Relaxed structures from a DFT study of Sn on Pb's site in PbZrO3 (Pbam)

They can include metastable forms and reference structures, such as a clean host or a free molecule. Learned potentials proposed many of the starting structures, and made any amorphous part.

A periodic cell (O48Pb15SnZr16, charge -2), relaxed in r2SCAN:
80
Lattice="-5.9157 0 8.2202 5.9157 0 8.2202 0 11.8259 0" pbc="T T T"
O 0.16 2.825 1.619
O -0.161 8.985 1.867
Zr 1.438 4.443 2.022
Zr -1.417 7.369 2.039
O -0.039 5.872 2.112
O 0.005 11.786 2.425
O -1.24 1.812 4.065
O 1.393 4.142 4.057
Pb -1.725 4.273 4.081
Pb 1.816 7.322 4.105
O -1.645 7.722 4.103
O 1.362 9.974 4.13
Pb -1.158 10.394 4.081
Pb 1.128 1.504 4.221
O -3.035 5.971 5.805
O 2.864 5.985 5.83
O -0.009 11.805 5.807
O -2.887 11.758 5.886
O 3.196 3.204 6.016
Zr 1.437 4.435 6.129
O -0.057 5.852 6.109
Zr -1.43 7.352 6.141
Zr -4.341 10.35 6.13
O 2.982 11.815 6.052
Zr -1.577 1.46 6.175
O -2.69 3.184 6.175
Zr 1.547 10.345 6.167
Zr 4.415 1.448 6.279
O 0.231 2.743 6.301
O -3.098 8.742 6.404
O 2.787 8.754 6.427
O -0.166 8.962 6.437
O -1.29 1.221 8.216
Sn -4.898 1.451 8.213
Pb 1.247 1.518 8.216
O 3.705 1.888 8.217
Pb 4.155 4.236 8.216
Pb -1.698 4.436 8.217
O 1.74 4.51 8.217
O -4.014 4.798 8.217
O -1.796 7.006 8.217
O 4.14 7.098 8.219
Pb -4.161 7.481 8.222
Pb 1.79 7.461 8.221
Pb -1.196 10.242 8.22
Pb 4.831 10.382 8.224
O -4.618 10.494 8.216
O 1.187 10.659 8.217
O -3.092 8.748 10.029
O 2.792 8.757 10.009
O -0.164 8.959 9.995
O 0.23 2.743 10.127
Zr 4.415 1.448 10.155
Zr -1.577 1.461 10.26
O -2.685 3.19 10.256
Zr 1.435 4.432 10.307
O -0.061 5.848 10.321
Zr -1.431 7.351 10.295
Zr 1.546 10.344 10.269
Zr -4.341 10.352 10.306
O 3.197 3.205 10.42
O 2.975 11.82 10.384
O -2.892 11.763 10.544
O -3.044 5.979 10.627
O 2.861 5.985 10.607
O -0.012 11.805 10.627
Pb 1.127 1.494 12.218
Pb 1.814 7.316 12.335
O -1.644 7.721 12.333
O 1.358 9.973 12.305
O -1.245 1.816 12.367
O 1.387 4.148 12.377
Pb -1.724 4.269 12.353
Pb -1.156 10.389 12.357
O 0.018 11.801 13.992
O -0.031 5.882 14.329
Zr 1.438 4.444 14.412
Zr -1.417 7.373 14.4
O -0.17 9.001 14.564
O 0.158 2.83 14.813

A periodic cell (O96Pb31SnZr32, charge -2), relaxed in r2SCAN:
160
Lattice="0 11.8259 -8.2202 0 -11.8259 -8.2202 -11.8314 0 -8.2202" pbc="T T T"
O -8.817 -0.059 -22.359
O -11.809 0.008 -22.2
O -10.315 4.104 -20.571
O -10.504 -1.845 -20.529
Pb -10.687 1.444 -20.509
O -11.826 0.019 -18.863
O -5.943 -0.008 -18.858
O -8.885 0.008 -18.702
Zr -10.403 -7.382 -18.472
Zr -10.303 -1.466 -18.488
Zr -7.467 1.479 -18.488
Zr -10.418 4.465 -18.513
O -11.64 2.824 -18.254
O -5.703 2.782 -18.318
O -8.686 3.124 -18.31
O -9.04 -3.058 -18.205
O -6.092 -2.841 -18.22
O -11.644 -9.014 -18.077
Sn -10.816 -10.371 -16.441
Pb -7.608 -7.36 -16.441
O -9.985 -6.996 -16.441
O -7.725 -4.815 -16.44
Pb -10.1 -4.385 -16.44
Pb -7.115 -1.531 -16.44
O -10.653 -1.118 -16.44
O -4.736 -1.146 -16.44
O -7.251 1.205 -16.441
Pb -4.653 1.517 -16.441
Pb -10.648 1.551 -16.441
O -2.209 1.916 -16.441
Pb -7.689 4.402 -16.441
O -10.05 4.756 -16.441
O -7.733 7.068 -16.44
Pb -10.099 7.494 -16.439
O -10.546 10.431 -16.44
O -11.642 -9.015 -14.804
O -9.037 -3.057 -14.677
O -6.089 -2.843 -14.661
O -3.149 -3.064 -14.643
O -11.639 2.823 -14.627
O -5.702 2.781 -14.563
O -8.684 3.125 -14.571
O -9.076 8.701 -14.566
O -8.605 -8.62 -14.481
O -0.224 -2.78 -14.52
Zr -1.517 1.473 -14.495
Zr -7.489 -10.351 -14.411
Zr -10.402 -7.383 -14.409
Zr -4.502 -7.364 -14.389
Zr -7.361 -4.428 -14.379
Zr -10.302 -1.466 -14.392
Zr -4.379 -1.455 -14.38
Zr -7.467 1.478 -14.393
Zr -10.418 4.465 -14.368
Zr -4.506 4.451 -14.371
Zr -7.344 7.373 -14.371
Zr -10.275 10.35 -14.358
O -6.018 -5.975 -14.301
O -2.928 0.001 -14.299
O -2.69 3.25 -14.278
O -5.963 5.886 -14.279
O -8.886 0.009 -14.179
O -3.049 -5.83 -14.061
O -3.052 6.01 -14.056
O -8.945 -5.858 -14.002
O -11.826 0.019 -14.018
O -5.943 -0.009 -14.024
O -8.906 5.927 -13.996
O -4.409 -7.664 -12.356
Pb -7.7 -7.425 -12.402
O -10.504 -1.846 -12.352
Pb -1.152 -1.488 -12.378
Pb -10.687 1.443 -12.372
O -1.269 1.855 -12.361
Pb -1.783 4.32 -12.384
Pb -10.05 7.356 -12.363
Pb -4.805 -10.285 -12.327
O -7.224 -9.98 -12.347
Pb -1.783 -7.506 -12.276
Pb -10.05 -4.47 -12.297
Pb -4.115 -4.47 -12.34
O -7.546 -4.085 -12.337
O -1.679 -4.072 -12.324
O -4.573 -1.809 -12.332
Pb -7.102 -1.414 -12.317
Pb -4.804 1.539 -12.333
O -7.224 1.846 -12.314
O -10.315 4.105 -12.31
O -4.408 4.161 -12.304
Pb -7.701 4.4 -12.258
Pb -4.115 7.356 -12.32
O -7.545 7.74 -12.324
O -4.573 10.017 -12.329
Pb -7.101 10.413 -12.343
O -8.905 -5.9 -10.665
O -11.809 0.008 -10.682
O -5.942 0.009 -10.661
O -8.946 5.969 -10.659
O -3.053 -5.816 -10.605
O -3.048 5.995 -10.6
O -8.817 -0.06 -10.523
O -2.692 -8.578 -10.383
O -0.044 -5.954 -10.405
O -5.965 -5.94 -10.382
O -2.973 0.03 -10.42
O -6.019 5.85 -10.359
O -0.008 5.943 -10.365
Zr -4.506 -7.374 -10.289
Zr -7.345 -4.453 -10.289
Zr -1.432 -4.465 -10.274
Zr -10.275 -1.476 -10.303
Zr -4.388 -1.441 -10.289
Zr -1.543 1.473 -10.292
Zr -4.503 4.461 -10.272
Zr -7.362 7.398 -10.281
Zr -1.444 7.396 -10.276
Zr -4.379 10.371 -10.281
Zr -1.517 -10.353 -10.165
Zr -7.49 1.475 -10.25
O -8.605 3.206 -10.18
O -9.079 -3.126 -10.095
O -2.752 3.13 -10.114
O -0.226 9.048 -10.14
O -3.131 -3.026 -9.978
O -6.107 -2.824 -10.023
O -0.19 -2.824 -10.033
O -5.716 2.797 -10.024
O -3.152 8.761 -10.02
Pb -1.767 -7.578 -8.22
O -4.154 -7.267 -8.22
O -1.761 -4.685 -8.22
Pb -4.129 -4.341 -8.219
Pb -1.242 -1.582 -8.22
Pb -7.113 -1.539 -8.219
O -4.763 -1.111 -8.22
O -7.062 1.129 -8.22
O -1.212 1.198 -8.22
Pb -4.697 1.543 -8.221
Pb -1.741 4.412 -8.221
O -4.12 4.726 -8.22
O -1.777 7.032 -8.22
Pb -4.16 7.473 -8.22
Pb -1.128 10.431 -8.22
O -3.129 -3.024 -6.463
O -6.105 -2.826 -6.419
O -0.188 -2.825 -6.408
O -5.715 2.796 -6.418
O -2.751 3.13 -6.327
Zr -1.431 -4.466 -6.166
Zr -4.388 -1.441 -6.151
Zr -1.444 7.396 -6.164
Zr -1.543 1.473 -6.149
O -0.008 5.943 -6.077
O -0.042 -5.954 -6.036
O -2.973 0.031 -6.02
O -5.942 0.008 -5.78
O -1.678 -4.072 -4.118
Pb -1.153 -1.487 -4.062
O -1.269 1.855 -4.08
O -2.927 0 -2.141

A periodic cell (O48Pb15SnZr16, charge -2), relaxed in r2SCAN:
80
Lattice="-5.9157 0 8.2202 5.9157 0 8.2202 0 11.8259 0" pbc="T T T"
O -0.182 8.933 1.774
Zr -1.445 7.354 2.031
O 0.228 2.696 2.144
O -0.031 5.856 2.072
O -0.133 11.715 2.341
O 1.652 4.099 4.036
Pb 1.792 7.366 3.993
O -1.483 1.747 4.131
Pb 1.164 1.666 4.107
Pb -1.861 4.403 4.119
O -1.618 7.73 4.068
O 1.292 10.004 4.1
Pb -1.171 10.379 4.155
O -2.968 5.931 5.735
O 2.894 5.952 5.774
O -0.074 11.775 5.814
O -0.052 5.875 6.012
O -2.938 11.785 5.984
O 2.892 0.048 6.125
Zr 4.368 1.458 6.088
Zr 1.428 4.452 6.134
Zr -1.428 7.383 6.131
Zr -4.403 10.418 6.145
Zr 1.519 10.373 6.132
Zr -1.566 1.457 6.177
O 0.217 2.761 6.23
O -3.172 8.72 6.25
O 3.156 3.132 6.26
Zr -4.482 4.438 6.317
O -2.726 3.155 6.418
O -0.182 8.997 6.374
O 2.79 8.783 6.456
O -1.113 1.165 8.201
Pb 1.243 1.492 8.206
O 4.696 1.629 8.201
Sn -4.915 1.976 8.207
Pb 4.297 4.241 8.201
Pb -1.619 4.493 8.201
O 1.626 4.63 8.199
O -3.808 5.185 8.202
O 4.111 7.042 8.2
O -1.721 7.188 8.199
Pb 1.765 7.459 8.207
Pb -4.213 7.594 8.201
Pb 4.755 10.207 8.204
Pb -1.199 10.276 8.205
O -4.645 10.403 8.199
O 1.125 10.714 8.197
O 2.807 8.799 9.933
O -2.717 3.161 9.984
O -0.162 8.976 10.016
O 3.176 3.149 10.14
Zr -4.485 4.438 10.087
O -3.158 8.731 10.145
Zr -1.569 1.45 10.223
O 0.229 2.751 10.17
O 2.871 0.066 10.264
Zr 4.366 1.452 10.314
Zr 1.428 4.458 10.263
Zr -1.433 7.384 10.27
Zr -4.406 10.413 10.258
Zr 1.516 10.37 10.268
O -0.075 5.853 10.384
O -2.96 11.802 10.419
O 2.877 5.967 10.618
O -0.087 11.762 10.578
O -2.98 5.936 10.668
O -1.478 1.742 12.267
Pb 1.155 1.675 12.294
Pb -1.862 4.404 12.271
O -1.619 7.73 12.332
O 1.296 10.007 12.299
Pb -1.168 10.383 12.268
O 1.655 4.1 12.361
Pb 1.789 7.368 12.431
O -0.121 11.724 14.055
O 0.211 2.716 14.252
O -0.011 5.875 14.326
Zr -1.445 7.353 14.372
O -0.194 8.946 14.617

A periodic cell (O48Pb15SnZr16, charge -2), relaxed in r2SCAN:
80
Lattice="-5.9157 0 8.2202 5.9157 0 8.2202 0 11.8259 0" pbc="T T T"
O 0.141 2.913 1.62
Zr 1.437 4.507 2.031
O -0.209 9.018 2.018
Zr -1.439 7.41 2.054
O -0.007 5.932 2.203
O 0.056 0.024 2.289
Zr -1.499 1.492 2.252
O -2.327 1.319 4.113
Pb 1.082 1.601 4.111
O 1.604 4.109 4.101
Pb -1.828 4.516 4.122
Pb 1.79 7.481 4.086
O -1.705 7.769 4.114
O 1.43 10.021 4.115
Pb -1.176 10.23 4.15
O -2.935 5.899 5.753
O 2.995 5.876 5.791
O 0.079 0.055 5.862
Zr -1.5 1.49 5.994
O -0.01 5.934 6.027
Zr 4.321 1.447 6.126
Zr 1.43 4.483 6.175
Zr -1.429 7.409 6.191
O -0.231 9.049 6.206
Zr -4.384 10.437 6.203
Zr 1.535 10.388 6.165
O -3.217 8.662 6.323
O -2.724 11.592 6.301
O 3.131 11.654 6.301
O -2.752 3.122 6.351
O 2.711 8.676 6.387
O 0.143 2.897 6.463
O 3.096 3.053 6.476
O -1.184 1.177 8.193
O 4.771 1.173 8.242
Sn -4.977 1.682 8.195
Pb -1.733 4.292 8.187
O -4.124 4.792 8.209
O 1.749 4.82 8.236
O 4.144 7.11 8.221
O -1.77 7.155 8.223
Pb 1.739 7.514 8.222
Pb -4.225 7.638 8.231
O -4.675 10.303 8.244
O 1.137 10.517 8.2
Pb -1.382 10.572 8.151
Pb 1.155 1.55 8.256
Pb 4.161 4.321 8.253
Pb 4.569 10.546 8.36
O 0.126 2.899 10.006
O 3.129 3.077 10.043
O 2.749 8.717 10.02
O -2.766 3.115 10.056
O -3.209 8.662 10.116
O 3.136 11.659 10.086
Zr 1.533 10.404 10.243
O -2.726 11.618 10.225
Zr -1.567 1.464 10.288
Zr 1.409 4.486 10.284
Zr -1.429 7.414 10.258
O -0.189 9.03 10.295
Zr -4.364 10.418 10.298
O 0.136 0.134 10.502
O -0.023 5.93 10.453
O -2.934 5.899 10.662
O 2.973 5.896 10.678
Pb 1.19 1.521 12.322
O -1.368 1.781 12.337
O 1.603 4.077 12.341
Pb -1.832 4.483 12.282
O -1.728 7.774 12.334
Pb -1.097 10.197 12.331
O 1.462 10.173 12.329
Pb 1.783 7.493 12.415
O 0.106 0.105 14.18
O 0.025 5.958 14.21
Zr 1.427 4.487 14.394
Zr -1.433 7.4 14.399
O -0.188 9.011 14.355
O 0.123 2.9 14.761

A periodic cell (O48Pb15SnZr16, charge +2), relaxed in HSE06:
80
Lattice="-5.9157 0 8.2202 5.9157 0 8.2202 0 11.8259 0" pbc="T T T"
O 0.439 2.599 1.539
O -0.076 8.942 1.652
O -0.061 5.782 2.131
Zr -1.366 7.339 2.065
Zr 1.507 10.404 2.106
O -0.09 11.817 2.379
O -1.282 1.883 4.089
O 1.593 4.125 4.071
Pb 1.846 7.294 4.144
O -1.63 7.725 4.095
O 1.322 10.047 4.087
Pb 1.146 1.423 4.159
Pb -1.786 4.344 4.151
Pb -1.21 10.333 4.235
O -3.034 5.997 5.827
O -0.053 11.806 5.789
O -2.974 0.045 5.894
O 2.83 0.074 5.942
O 2.888 6.009 5.855
O -0.043 5.862 6.035
Zr 4.272 1.4 6.077
Zr 1.43 4.431 6.138
Zr -1.553 1.462 6.166
Zr -4.424 4.438 6.212
Zr -1.414 7.354 6.168
Zr 1.507 10.321 6.182
O -2.648 3.189 6.29
O 3.235 3.154 6.291
O -0.175 8.995 6.342
O 0.247 2.78 6.366
O 2.885 8.842 6.47
O -3.083 8.884 6.508
O -1.247 1.224 8.218
O 4.579 1.157 8.217
Sn -5.245 1.342 8.225
Pb 1.157 1.533 8.215
Pb -1.668 4.39 8.217
Pb 4.155 4.394 8.216
O 1.797 4.678 8.217
O -4.022 4.759 8.217
O -1.705 7.079 8.217
O 4.162 7.057 8.217
Pb 1.835 7.378 8.22
Pb -4.136 7.485 8.221
Pb 4.514 10.054 8.222
Pb -1.269 10.21 8.22
O 1.194 10.675 8.216
O -4.623 11.301 8.214
O -3.08 8.889 9.926
O 2.888 8.847 9.956
O 0.249 2.779 10.068
O -2.648 3.192 10.143
O 3.236 3.158 10.143
O -0.17 8.99 10.083
Zr -4.424 4.443 10.225
Zr -1.552 1.466 10.269
Zr 1.431 4.43 10.297
Zr -1.413 7.355 10.269
Zr 1.505 10.32 10.254
Zr 4.267 1.4 10.359
O -0.046 5.859 10.397
O -2.977 0.053 10.541
O 2.825 0.076 10.486
O -3.038 6.003 10.606
O 2.883 6.015 10.578
O -0.056 11.804 10.648
Pb -1.211 10.343 12.208
Pb 1.147 1.421 12.276
O -1.279 1.889 12.345
Pb -1.784 4.351 12.289
Pb 1.842 7.289 12.3
O -1.627 7.721 12.34
O 1.328 10.041 12.344
O 1.592 4.125 12.364
O -0.095 11.806 14.036
O -0.06 5.779 14.302
Zr 1.506 10.4 14.326
Zr -1.364 7.339 14.371
O -0.075 8.94 14.783
O 0.443 2.589 14.899

A periodic cell (O48Pb15SnZr16, charge +1, net moment 1 μB), relaxed in HSE06:
80
Lattice="-5.9157 0 8.2202 5.9157 0 8.2202 0 11.8259 0" pbc="T T T"
O 0.309 2.69 1.628
O -0.116 8.957 1.713
Zr 1.446 4.444 2.026
O -0.051 5.824 2.14
Zr -1.39 7.359 2.056
O -0.051 11.807 2.453
O -1.291 1.851 4.099
O 1.589 4.109 4.081
Pb -1.824 4.413 4.145
Pb 1.846 7.351 4.149
O -1.625 7.71 4.098
O 1.329 10.032 4.099
Pb 1.137 1.437 4.16
Pb -1.152 10.365 4.189
O 2.919 5.949 5.812
O -3.008 5.958 5.809
O -0.026 11.813 5.794
O -2.957 0.017 5.968
O 2.906 0.037 6.005
O -0.034 5.881 6.034
Zr 4.331 1.433 6.106
Zr 1.417 4.443 6.146
Zr -4.387 10.393 6.136
Zr -1.56 1.475 6.173
Zr -1.419 7.374 6.163
Zr 1.539 10.338 6.169
O 3.191 3.109 6.34
O -2.696 3.16 6.314
O 0.224 2.793 6.373
O 2.81 8.76 6.401
O -0.179 8.997 6.368
O -3.113 8.816 6.46
O 4.728 1.115 8.217
O -1.198 1.204 8.218
Sn -5.05 1.456 8.217
Pb 1.171 1.551 8.216
Pb -1.728 4.39 8.216
Pb 4.137 4.386 8.216
O 1.777 4.703 8.217
O -4.068 4.754 8.217
O -1.744 7.069 8.218
O 4.131 7.057 8.217
Pb 1.81 7.436 8.22
Pb -4.131 7.468 8.22
Pb 4.69 10.201 8.219
Pb -1.198 10.25 8.219
O 1.187 10.646 8.216
O -4.786 11.02 8.217
O -3.109 8.821 9.974
O 2.815 8.765 10.03
O 0.228 2.79 10.063
O 3.195 3.114 10.096
O -2.693 3.163 10.12
O -0.174 8.993 10.063
Zr 4.331 1.432 10.328
Zr -1.56 1.475 10.262
Zr 1.417 4.443 10.287
Zr -1.419 7.374 10.273
Zr 1.539 10.338 10.266
Zr -4.387 10.393 10.298
O 2.902 0.04 10.425
O -0.039 5.876 10.4
O -2.961 0.022 10.469
O -3.012 5.962 10.625
O 2.914 5.954 10.623
O -0.029 11.812 10.641
Pb 1.136 1.44 12.271
O -1.289 1.853 12.335
Pb -1.823 4.417 12.284
Pb 1.846 7.35 12.294
O -1.625 7.709 12.337
O 1.331 10.033 12.334
Pb -1.152 10.367 12.25
O 1.589 4.11 12.353
O -0.05 11.806 13.98
O -0.047 5.827 14.294
Zr 1.447 4.443 14.409
Zr -1.389 7.359 14.38
O -0.119 8.959 14.72
O 0.308 2.691 14.806

A periodic cell (O48Pb15SnZr16), relaxed in HSE06:
80
Lattice="-5.9157 0 8.2202 5.9157 0 8.2202 0 11.8259 0" pbc="T T T"
O 0.186 2.837 1.694
O -0.19 8.988 1.854
Zr 1.415 4.469 2.05
Zr -1.416 7.367 2.062
O -0.013 5.9 2.167
O 0.012 0.006 2.415
O -1.292 1.82 4.094
O 1.595 4.104 4.096
Pb 1.841 7.396 4.108
O -1.644 7.711 4.111
O 1.332 10.018 4.114
Pb -1.116 10.34 4.126
Pb 1.121 1.442 4.158
Pb -1.846 4.426 4.152
O 0.013 0.01 5.799
O -2.972 5.924 5.8
O 2.939 5.913 5.809
O 2.962 0.002 6.037
O -0.027 5.891 6.038
O -2.903 11.784 5.967
Zr 4.365 1.45 6.142
Zr -1.562 1.463 6.166
Zr 1.411 4.45 6.151
Zr -1.417 7.372 6.162
Zr -4.361 10.388 6.159
Zr 1.549 10.356 6.162
O -2.731 3.131 6.304
O 0.195 2.81 6.38
O 3.139 3.068 6.383
O -3.145 8.735 6.374
O 2.766 8.733 6.386
O -0.194 9.006 6.376
O -1.188 1.189 8.217
O 4.789 1.153 8.218
Pb 1.168 1.566 8.217
Sn -4.921 1.682 8.216
Pb -1.777 4.376 8.215
Pb 4.118 4.362 8.216
O -4.102 4.724 8.217
O 1.757 4.72 8.217
O -1.778 7.091 8.217
O 4.139 7.1 8.217
Pb -4.136 7.53 8.219
Pb 1.799 7.457 8.219
Pb 4.775 10.235 8.219
Pb -1.168 10.267 8.219
O -4.71 10.527 8.217
O 1.176 10.64 8.216
O 2.772 8.739 10.046
O 0.2 2.807 10.057
O -2.726 3.136 10.131
O 3.144 3.074 10.053
O -3.139 8.741 10.057
O -0.19 9.002 10.057
Zr -1.563 1.463 10.266
Zr 4.364 1.45 10.292
Zr 1.409 4.452 10.283
Zr -1.418 7.374 10.274
Zr -4.361 10.386 10.277
Zr 1.549 10.355 10.273
O 2.956 0.007 10.397
O -0.035 5.884 10.396
O -2.907 11.788 10.469
O 0.01 0.009 10.636
O -2.978 5.929 10.634
O 2.934 5.918 10.625
Pb 1.122 1.443 12.272
O -1.291 1.82 12.339
O 1.595 4.105 12.338
Pb -1.845 4.426 12.274
Pb 1.84 7.394 12.338
O -1.644 7.712 12.325
O 1.331 10.02 12.32
Pb -1.118 10.339 12.314
O 0.015 0.007 14.018
O -0.006 5.906 14.268
Zr 1.416 4.468 14.383
Zr -1.414 7.365 14.373
O -0.194 8.992 14.579
O 0.182 2.841 14.742

A periodic cell (O48Pb15SnZr16, charge -1, net moment 1 μB), relaxed in HSE06:
80
Lattice="-5.9157 0 8.2202 5.9157 0 8.2202 0 11.8259 0" pbc="T T T"
O 0.167 2.848 1.689
O -0.171 8.974 1.76
Zr 1.416 4.477 2.04
Zr -1.424 7.363 2.044
O 0.012 5.918 2.118
O 0.057 0.043 2.369
O -1.278 1.805 4.104
O 1.59 4.104 4.09
Pb -1.862 4.498 4.117
O -1.536 7.633 4.083
Pb 1.799 7.551 4.077
O 1.295 10.028 4.109
Pb 1.116 1.439 4.159
Pb -1.145 10.29 4.265
O 0.042 0.018 5.812
O -2.901 5.845 5.842
O 3.003 5.828 5.835
O -2.866 11.731 5.952
O 2.972 11.803 6.033
Zr 4.349 1.451 6.128
Zr 1.409 4.458 6.14
O 0.013 5.928 6.106
O -3.194 8.65 6.085
Zr -1.569 1.458 6.167
Zr -1.437 7.364 6.154
O 2.699 8.645 6.236
Zr 1.56 10.344 6.187
Zr -4.41 10.399 6.196
O -0.258 9.066 6.276
O 0.177 2.82 6.407
O 3.103 3.037 6.368
O -2.77 3.063 6.355
O -1.204 1.161 8.217
O 4.681 1.253 8.218
Pb 1.156 1.585 8.219
Sn -4.992 1.668 8.219
Pb -1.819 4.321 8.218
Pb 4.109 4.343 8.217
O -4.119 4.67 8.217
O 1.762 4.736 8.215
O 4.058 7.068 8.217
O -1.771 7.346 8.217
Pb 1.757 7.39 8.222
Pb -4.179 7.714 8.221
O -4.027 10.11 8.22
Pb -1.267 10.267 8.218
Pb 4.691 10.312 8.218
O 1.189 10.546 8.217
O 0.17 2.827 10.019
O 3.097 3.032 10.059
O -2.772 3.061 10.075
O 2.695 8.641 10.201
O -0.262 9.07 10.158
Zr 1.562 10.345 10.248
Zr -4.404 10.402 10.245
Zr -1.565 1.46 10.271
Zr 4.348 1.452 10.308
Zr 1.411 4.455 10.295
O 0.02 5.933 10.322
Zr -1.436 7.36 10.281
O -3.194 8.648 10.351
O 2.973 11.801 10.408
O -2.858 11.726 10.479
O 0.048 0.023 10.622
O -2.898 5.843 10.589
O 3.007 5.825 10.594
Pb -1.146 10.285 12.163
Pb 1.122 1.424 12.29
O -1.282 1.809 12.33
O 1.589 4.107 12.343
Pb -1.862 4.491 12.324
O 1.293 10.028 12.325
O -1.536 7.635 12.351
Pb 1.798 7.555 12.359
O 0.061 0.05 14.057
O 0.005 5.913 14.316
Zr 1.414 4.478 14.393
Zr -1.426 7.364 14.392
O 0.17 2.848 14.749
O -0.168 8.969 14.67

A periodic cell (O48Pb15SnZr16, charge -2), relaxed in HSE06:
80
Lattice="-5.9157 0 8.2202 5.9157 0 8.2202 0 11.8259 0" pbc="T T T"
O 0.167 2.809 1.722
O -0.107 8.921 1.764
Zr 1.404 4.457 2.036
Zr -1.432 7.366 2.036
O -0.007 5.892 2.079
O -0.018 0.019 2.428
Pb 1.735 7.621 4.043
Pb 1.112 1.408 4.146
O -1.313 1.821 4.12
O 1.597 4.108 4.088
Pb -1.87 4.545 4.135
O -1.449 7.58 4.072
O 1.27 10.03 4.081
Pb -1.103 10.319 4.225
O 0.011 0.001 5.812
O 3.005 5.827 5.84
O 2.91 0.04 5.95
O -2.909 5.846 5.862
O -3.181 8.646 6.03
O -2.937 11.789 5.987
Zr 4.323 1.473 6.105
Zr 1.406 4.471 6.134
O -0.001 5.918 6.131
Zr -1.441 7.38 6.138
Zr -1.584 1.46 6.171
O 2.705 8.643 6.172
Zr 1.577 10.348 6.182
O -0.221 9.044 6.291
Zr -4.433 10.403 6.307
O 0.183 2.821 6.404
O -2.776 3.076 6.362
O 3.095 3.058 6.384
O -1.204 1.201 8.216
O 4.65 1.251 8.218
Sn -5.024 1.585 8.216
Pb 1.15 1.607 8.217
Pb -1.824 4.327 8.218
Pb 4.103 4.385 8.217
O -4.13 4.664 8.216
O 1.757 4.758 8.215
O 4.021 7.05 8.216
O -1.763 7.336 8.218
Pb 1.734 7.382 8.226
Pb -4.143 7.626 8.223
O -3.716 9.945 8.219
Pb -1.241 10.266 8.219
Pb 4.855 10.41 8.222
O 1.272 10.542 8.219
O 0.173 2.83 10.016
O 3.089 3.052 10.042
O -2.777 3.071 10.067
O -0.229 9.051 10.144
Zr -4.428 10.406 10.133
Zr -1.579 1.46 10.266
Zr 4.323 1.474 10.33
Zr 1.407 4.465 10.302
O 0.01 5.926 10.296
Zr -1.44 7.372 10.297
O 2.701 8.639 10.26
Zr 1.579 10.349 10.254
O -3.179 8.643 10.404
O -2.926 11.781 10.439
O 2.911 0.038 10.494
O 0.017 0.006 10.622
O -2.903 5.841 10.566
O 3.007 5.825 10.586
Pb -1.107 10.305 12.195
Pb 1.12 1.385 12.31
O -1.319 1.823 12.315
O 1.595 4.113 12.344
Pb -1.872 4.534 12.308
O -1.445 7.587 12.361
Pb 1.737 7.617 12.394
O 1.266 10.031 12.354
O -0.01 0.031 14.011
Zr 1.402 4.46 14.396
O -0.013 5.89 14.35
Zr -1.434 7.369 14.398
O 0.169 2.813 14.718
O -0.107 8.919 14.671

A periodic cell (O48Pb15SnZr16, charge +2), relaxed in DD-RSH-CAM:
80
Lattice="-5.9157 0 8.2202 5.9157 0 8.2202 0 11.8259 0" pbc="T T T"
O 0.46 2.624 1.53
O -0.1 8.963 1.673
O -0.024 5.802 2.103
Zr -1.342 7.312 2.059
Zr 1.493 10.423 2.104
O -0.095 0.021 2.349
O -1.306 1.858 4.091
O 1.643 4.154 4.069
O -1.628 7.701 4.09
O 1.278 10.089 4.085
Pb 1.095 1.427 4.19
Pb -1.817 4.278 4.155
Pb 1.916 7.317 4.166
Pb -1.164 10.265 4.272
O -0.065 11.821 5.818
O -2.999 0.058 5.941
O -3.011 6.005 5.864
O 2.912 6.002 5.902
O 2.805 0.071 5.968
Zr 4.259 1.361 6.081
Zr 1.441 4.446 6.135
O -0.01 5.877 6.053
Zr -1.574 1.435 6.164
Zr -4.416 4.448 6.221
Zr -1.395 7.318 6.161
Zr 1.507 10.328 6.185
O 0.259 2.789 6.321
O 3.245 3.138 6.279
O -2.63 3.197 6.269
O -0.217 9.018 6.279
O 2.834 8.816 6.415
O -3.112 8.899 6.481
O 4.57 1.215 8.217
O -1.261 1.348 8.218
Sn -5.267 1.357 8.229
Pb 1.114 1.606 8.215
Pb -1.686 4.301 8.218
Pb 4.115 4.299 8.217
O 1.79 4.573 8.217
O -3.984 4.726 8.217
O -1.673 7.212 8.217
O 4.179 7.181 8.217
Pb 1.885 7.434 8.22
Pb -4.085 7.513 8.221
Pb 4.565 10.017 8.221
Pb -1.264 10.12 8.221
O 1.172 10.562 8.215
O -4.68 11.292 8.212
O -3.11 8.905 9.949
O 2.839 8.82 10.01
O 0.26 2.788 10.113
O -0.213 9.014 10.145
O 3.244 3.141 10.155
O -2.63 3.201 10.164
Zr -4.416 4.455 10.217
Zr 1.505 10.325 10.249
Zr -1.573 1.439 10.271
Zr 1.441 4.445 10.3
Zr -1.393 7.319 10.276
Zr 4.253 1.36 10.355
O -0.012 5.875 10.379
O -3.004 0.068 10.489
O 2.8 0.071 10.463
O 2.909 6.006 10.533
O -3.013 6.011 10.569
O -0.068 11.819 10.62
Pb 1.095 1.425 12.244
Pb -1.161 10.276 12.176
O -1.304 1.864 12.344
Pb -1.816 4.283 12.283
Pb 1.912 7.31 12.281
O -1.625 7.697 12.346
O 1.281 10.082 12.345
O 1.641 4.154 12.366
O -0.103 0.007 14.06
O -0.022 5.799 14.331
Zr 1.493 10.42 14.328
Zr -1.339 7.311 14.377
O -0.1 8.96 14.761
O 0.464 2.611 14.911
